Relaxed structures: In3GaSe3S

In In3GaSe3S, a fraction x of the S atoms was replaced by Te. Every composition used one cell of 24 atoms with 3 of these sites, and the atoms and the lattice relaxed.

In3GaSe3Te (P3m1), relaxed in PBE+D3(BJ) (VASP):
{"group": "P3m1", "cell": {"a": 4.047, "c": 16.584}, "sites": [["Ga", "1a", 0, 0, 0.4076], ["In", "1a", 0, 0, 0.5655], ["In", "1c", "2/3", "1/3", 0.0905], ["In", "1c", "2/3", "1/3", 0.9221], ["Se", "1b", "1/3", "2/3", 0.1674], ["Se", "1b", "1/3", "2/3", 0.8445], ["Se", "1c", "2/3", "1/3", 0.344], ["Te", "1c", "2/3", "1/3", 0.6584]]}
